Relaxed structures: Cd2BiPO6

In Cd2BiPO6, every O atom was replaced by S or Se. Each began in the structure of Cd2BiPO6, and the atoms and the lattice relaxed within its symmetry.

Cd2BiPO6 (Cmc21), relaxed in PBEsol (VASP):
{"group": "Cmc2_1", "cell": {"a": 8.55, "b": 11.304, "c": 5.532}, "sites": [["Bi", "4a", 0, 0.4014, 0.0083], ["Cd", "8b", 0.1992, 0.1119, 0.0171], ["O", "4a", 0, 0.0318, 0.5736], ["O", "4a", 0, 0.1967, 0.2564], ["O", "8b", 0.1487, 0.2215, 0.654], ["O", "8b", 0.1563, 0.4974, 0.2651], ["P", "4a", 0, 0.1664, 0.5333]]}
